Relaxed structures: TiHfSe4

The amount of As in TiHfSe4 was varied, by putting it in place of one Se atom (next to 3 Ti) in cells of 24 and 6 atoms. In each cell the atoms and the lattice relaxed.

As substituting for Se (next to 3 Ti) in TiHfSe4 (P-3m1), 6.25% As, relaxed in rev-vdW-DF2 (VASP):
{"group": "P3m1", "cell": {"a": 7.266, "c": 12.032}, "sites": [["As", "1a", 0, 0, 0.3738], ["Hf", "1b", "1/3", "2/3", 0.0019], ["Hf", "3d", 0.3334, 0.1667, 0.0005], ["Se", "1a", 0, 0, 0.8653], ["Se", "1c", "2/3", "1/3", 0.1356], ["Se", "1c", "2/3", "1/3", 0.6239], ["Se", "3d", 0.0009, 0.5004, 0.8658], ["Se", "3d", 0.0013, 0.5006, 0.3745], ["Se", "3d", 0.1659, 0.3318, 0.1366], ["Se", "3d", 0.1672, 0.3344, 0.624], ["Ti", "1b", "1/3", "2/3", 0.4981], ["Ti", "3d", 0.3301, 0.1651, 0.4991]]}

As substituting for Se (next to 3 Ti) in TiHfSe4 (P-3m1), 25% As, relaxed in rev-vdW-DF2 (VASP):
6
Lattice="1.8151 -3.1438 0 1.8151 3.1438 0 0 0 11.8525" pbc="T T T"
Hf 0 0 0.035
Se 1.815 -1.048 1.676
As 1.815 1.048 4.372
Ti 0 0 5.912
Se 1.815 -1.048 7.372
Se 1.815 1.048 10.265
